Relaxed structures: Sn5Si3Ge8

The amount of P in Sn5Si3Ge8 was varied, by putting it in place of one Ge atom (site 2 of 8) in cells of 32 and 16 atoms. In each cell the atoms and the lattice relaxed.

Sn5Si3Ge8 (Pm), relaxed in PBEsol (GPAW):
{"group": "Pm", "cell": {"a": 7.206, "b": 4.144, "c": 13.74, "beta": 90.0}, "sites": [["Ge", "1a", 0.1612, 0, 0.2962], ["Ge", "1a", 0.1816, 0, 0.7705], ["Ge", "1a", 0.8198, 0, 0.0141], ["Ge", "1b", 0.3277, 0.5, 0.5297], ["Ge", "1b", 0.3342, 0.5, 0.7124], ["Ge", "1b", 0.3473, 0.5, 0.0307], ["Ge", "1b", 0.6487, 0.5, 0.7862], ["Ge", "1b", 0.6733, 0.5, 0.485], ["Si", "1a", 0.159, 0, 0.4751], ["Si", "1a", 0.8403, 0, 0.5313], ["Si", "1b", 0.6592, 0.5, 0.9647], ["Sn", "1a", 0.1731, 0, 0.9607], ["Sn", "1a", 0.8316, 0, 0.7198], ["Sn", "1a", 0.8457, 0, 0.2057], ["Sn", "1b", 0.3247, 0.5, 0.222], ["Sn", "1b", 0.6726, 0.5, 0.2959]]}

Sn5Si3Ge8 (Pm), relaxed in PBEsol+D3(BJ) (VASP):
{"group": "Pm", "cell": {"a": 7.153, "b": 4.114, "c": 13.666, "beta": 90.0}, "sites": [["Ge", "1a", 0.1604, 0, 0.2969], ["Ge", "1a", 0.1821, 0, 0.7702], ["Ge", "1a", 0.8196, 0, 0.0127], ["Ge", "1b", 0.3272, 0.5, 0.5292], ["Ge", "1b", 0.334, 0.5, 0.7117], ["Ge", "1b", 0.3479, 0.5, 0.0314], ["Ge", "1b", 0.6475, 0.5, 0.7867], ["Ge", "1b", 0.6733, 0.5, 0.4858], ["Si", "1a", 0.1583, 0, 0.4753], ["Si", "1a", 0.84, 0, 0.5315], ["Si", "1b", 0.6589, 0.5, 0.9647], ["Sn", "1a", 0.1739, 0, 0.9604], ["Sn", "1a", 0.8312, 0, 0.7203], ["Sn", "1a", 0.8461, 0, 0.2042], ["Sn", "1b", 0.3254, 0.5, 0.2225], ["Sn", "1b", 0.6741, 0.5, 0.2966]]}

Sn5Si3Ge8 (Pm), relaxed in optB88-vdW (CP2K):
{"group": "Pm", "cell": {"a": 7.358, "b": 4.229, "c": 14.043, "beta": 90.04}, "sites": [["Ge", "1a", 0.1608, 0, 0.7037], ["Ge", "1a", 0.1812, 0, 0.229], ["Ge", "1a", 0.8187, 0, 0.9856], ["Ge", "1b", 0.3265, 0.5, 0.47], ["Ge", "1b", 0.3342, 0.5, 0.2872], ["Ge", "1b", 0.348, 0.5, 0.9697], ["Ge", "1b", 0.6496, 0.5, 0.2139], ["Ge", "1b", 0.6758, 0.5, 0.516], ["Si", "1a", 0.1571, 0, 0.5252], ["Si", "1a", 0.8421, 0, 0.4687], ["Si", "1b", 0.6585, 0.5, 0.0358], ["Sn", "1a", 0.1731, 0, 0.039], ["Sn", "1a", 0.8321, 0, 0.281], ["Sn", "1a", 0.8444, 0, 0.7931], ["Sn", "1b", 0.3258, 0.5, 0.7773], ["Sn", "1b", 0.6723, 0.5, 0.7048]]}

P substituting for Ge (site 2 of 8) in Sn5Si3Ge8 (Pm), 6.25% P, relaxed in r2SCAN (VASP):
32
Lattice="0 -8.3783 0 7.1801 -4.1891 0.0068 0.0129 4.1891 13.6764" pbc="T T T"
Si 4.748 -10.459 0.484
Si 4.748 -6.298 0.484
Sn 1.227 -4.189 0.528
Sn 1.235 -8.378 0.581
Ge 4.669 -6.302 2.92
Ge 4.669 -2.076 2.92
Ge 1.292 -4.189 3.128
P 1.348 0 3.16
Sn 5.987 -4.189 3.838
Sn 5.962 -8.378 3.86
Ge 2.364 -6.275 3.902
Ge 2.364 -2.103 3.902
Si 6.035 -8.378 6.44
Ge 2.346 -6.291 6.416
Si 6.064 -4.189 6.437
Ge 2.346 -2.087 6.416
Ge 4.847 -6.283 7.028
Ge 4.847 -2.095 7.028
Si 1.156 -4.189 7.151
Si 1.173 0 7.19
Sn 4.844 -6.295 9.635
Ge 1.189 -4.189 9.607
Sn 4.844 -2.083 9.635
Ge 1.194 0 9.648
Sn 2.332 -6.269 10.66
Sn 2.332 -2.11 10.66
Sn 6.065 -4.189 10.831
Sn 6.092 -8.378 10.863
Ge 2.508 -2.098 13.304
Ge 2.508 2.098 13.304
Ge 5.88 -4.189 13.46
Ge 5.875 0 13.512

P substituting for Ge (site 2 of 8) in Sn5Si3Ge8 (Pm), 6.25% P, relaxed in PBEsol (GPAW):
32
Lattice="0 -8.3624 0 7.1705 -4.1812 0.0079 0.0149 4.1812 13.6319" pbc="T T T"
Si 4.74 -10.437 0.478
Si 4.74 -6.288 0.478
Sn 1.231 -4.181 0.526
Sn 1.236 -8.362 0.588
Ge 4.661 -6.288 2.914
Ge 4.661 -2.074 2.914
Ge 1.284 -4.181 3.122
P 1.344 0 3.158
Sn 5.949 -8.362 3.843
Sn 5.981 -4.181 3.82
Ge 2.359 -6.265 3.897
Ge 2.359 -2.098 3.897
Si 6.025 -8.362 6.416
Ge 2.342 -6.281 6.406
Si 6.057 -4.181 6.413
Ge 2.342 -2.081 6.406
Ge 4.838 -6.27 6.999
Ge 4.838 -2.092 6.999
Si 1.153 -4.181 7.111
Si 1.17 0 7.164
Sn 4.849 -6.293 9.604
Ge 1.194 -4.181 9.569
Sn 4.849 -2.069 9.604
Ge 1.186 0 9.622
Sn 2.336 -6.258 10.615
Sn 2.336 -2.105 10.615
Sn 6.1 -8.362 10.843
Sn 6.048 -4.181 10.801
Ge 2.499 -2.097 13.252
Ge 2.499 2.097 13.252
Ge 5.884 -4.181 13.424
Ge 5.876 0 13.486

P substituting for Ge (site 2 of 8) in Sn5Si3Ge8 (Pm), 6.25% P, relaxed in PBEsol+D3(BJ) (VASP):
32
Lattice="0 -8.3009 0 7.1178 -4.1504 0.0073 0.0138 4.1504 13.5476" pbc="T T T"
Si 4.699 -10.357 0.475
Si 4.699 -6.244 0.475
Sn 1.225 -4.15 0.52
Sn 1.226 -8.301 0.589
Ge 4.62 -6.241 2.891
Ge 4.62 -2.059 2.891
Ge 1.276 -4.15 3.104
P 1.34 0 3.146
Sn 5.902 -8.301 3.815
Sn 5.936 -4.15 3.79
Ge 2.343 -6.22 3.882
Ge 2.343 -2.081 3.882
Si 5.978 -8.301 6.376
Ge 2.321 -6.236 6.374
Si 6.011 -4.15 6.371
Ge 2.321 -2.065 6.374
Ge 4.803 -6.224 6.944
Ge 4.803 -2.077 6.944
Si 1.141 -4.15 7.061
Si 1.156 0 7.121
Sn 4.825 -6.265 9.537
Ge 1.199 -4.15 9.496
Sn 4.825 -2.036 9.537
Ge 1.158 0 9.557
Sn 2.324 -6.219 10.542
Sn 2.324 -2.082 10.542
Sn 5.984 -4.15 10.744
Sn 6.08 -8.301 10.801
Ge 2.48 -2.085 13.16
Ge 2.48 2.085 13.16
Ge 5.836 -4.15 13.352
Ge 5.824 0 13.424

P substituting for Ge (site 2 of 8) in Sn5Si3Ge8 (Pm), 6.25% P, relaxed in optB88-vdW (CP2K):
32
Lattice="0 -8.5283 0 7.3217 -4.2642 0.0015 0.0028 4.2642 13.9518" pbc="T T T"
Si 4.835 -10.646 0.493
Si 4.835 -6.411 0.493
Sn 1.251 -4.264 0.528
Sn 1.252 -8.528 0.582
Ge 4.764 -6.42 2.974
Ge 4.764 -2.108 2.974
Ge 1.31 -4.264 3.175
P 1.361 0 3.21
Sn 6.085 -8.528 3.937
Sn 6.103 -4.264 3.919
Ge 2.41 -6.392 3.985
Ge 2.41 -2.137 3.985
Si 6.169 -8.528 6.556
Ge 2.383 -6.407 6.555
Si 6.2 -4.264 6.558
Ge 2.383 -2.121 6.555
Ge 4.959 -6.397 7.177
Ge 4.959 -2.132 7.177
Si 1.16 -4.264 7.296
Si 1.178 0 7.341
Sn 4.935 -6.408 9.836
Ge 1.194 -4.264 9.801
Sn 4.935 -2.12 9.836
Ge 1.198 0 9.845
Sn 2.38 -6.381 10.855
Sn 2.38 -2.147 10.855
Sn 6.161 -4.264 11.038
Sn 6.19 -8.528 11.072
Ge 2.548 -2.134 13.567
Ge 2.548 2.134 13.567
Ge 5.982 -4.264 13.727
Ge 5.967 0 13.783

P substituting for Ge (site 2 of 8) in Sn5Si3Ge8 (Pm), 12.5% P, relaxed in r2SCAN (VASP):
16
Lattice="0 -4.199 0 -7.1713 0 0.0087 0.0165 0 -13.6149" pbc="T T T"
Si -2.405 -2.1 -13.141
Sn -5.949 0 -13.041
Ge -2.479 -2.1 -10.733
P -5.838 0 -10.476
Sn -1.183 0 -9.798
Ge -4.796 -2.1 -9.748
Ge -4.822 -2.1 -7.23
Si -1.113 0 -7.214
Ge -2.317 -2.1 -6.628
Si -5.988 0 -6.467
Sn -2.355 -2.1 -4.016
Ge -5.988 0 -4.012
Sn -4.865 -2.1 -2.985
Sn -1.117 0 -2.836
Ge -4.687 -2.1 -0.329
Ge -1.337 0 -0.196

P substituting for Ge (site 2 of 8) in Sn5Si3Ge8 (Pm), 12.5% P, relaxed in PBEsol (GPAW):
16
Lattice="0 -4.1932 0 -7.1449 0 0.0091 0.0173 0 -13.58" pbc="T T T"
Si -2.39 -2.097 -13.112
Sn -5.925 0 -13
Ge -2.467 -2.097 -10.7
P -5.818 0 -10.445
Sn -1.175 0 -9.776
Ge -4.781 -2.097 -9.718
Ge -4.806 -2.097 -7.205
Si -1.11 0 -7.196
Ge -2.308 -2.097 -6.623
Si -5.962 0 -6.461
Sn -2.347 -2.097 -4.014
Ge -5.968 0 -4.007
Sn -4.848 -2.097 -2.974
Sn -1.111 0 -2.821
Ge -4.677 -2.097 -0.328
Ge -1.328 0 -0.188

P substituting for Ge (site 2 of 8) in Sn5Si3Ge8 (Pm), 12.5% P, relaxed in PBEsol+D3(BJ) (VASP):
16
Lattice="0 -4.1702 0 -7.0772 0 0.0102 0.0192 0 -13.4932" pbc="T T T"
Si -2.369 -2.085 -13.03
Sn -5.868 0 -12.919
Ge -2.446 -2.085 -10.637
P -5.75 0 -10.375
Sn -1.162 0 -9.714
Ge -4.73 -2.085 -9.642
Ge -4.763 -2.085 -7.146
Si -1.098 0 -7.146
Ge -2.279 -2.085 -6.595
Si -5.902 0 -6.421
Sn -2.315 -2.085 -3.998
Ge -5.914 0 -3.988
Sn -4.801 -2.085 -2.961
Sn -1.105 0 -2.786
Ge -4.635 -2.085 -0.334
Ge -1.328 0 -0.172

P substituting for Ge (site 2 of 8) in Sn5Si3Ge8 (Pm), 12.5% P, relaxed in optB88-vdW (CP2K):
16
Lattice="0 -4.3149 0 -7.2514 0 0.0142 0.0268 0 -13.8743" pbc="T T T"
Si -2.402 -2.157 -13.391
Sn -5.997 0 -13.295
Ge -2.479 -2.157 -10.939
P -5.898 0 -10.683
Sn -1.192 0 -9.969
Ge -4.87 -2.157 -9.943
Ge -4.896 -2.157 -7.358
Si -1.115 0 -7.344
Ge -2.321 -2.157 -6.741
Si -6.059 0 -6.58
Sn -2.366 -2.157 -4.077
Ge -6.047 0 -4.078
Sn -4.913 -2.157 -3.047
Sn -1.146 0 -2.903
Ge -4.732 -2.157 -0.325
Ge -1.364 0 -0.208
